Relaxed structures: TiMoS4

In TiMoS4, every Mo atom was replaced by Zr, Nb or Ta. Each began in the structure of TiMoS4, and the atoms and the lattice relaxed within its symmetry.

TiZrS4 (P-6m2), held on the lattice of TiMoS4, relaxed in PBE+D3(BJ) (GPAW):
{"group": "P-6m2", "cell": {"a": 3.219, "c": 11.861}, "sites": [["S", "2h", "1/3", "2/3", 0.1283], ["S", "2i", "2/3", "1/3", 0.3598], ["Ti", "1e", "2/3", "1/3", 0], ["Zr", "1d", "1/3", "2/3", 0.5]]}
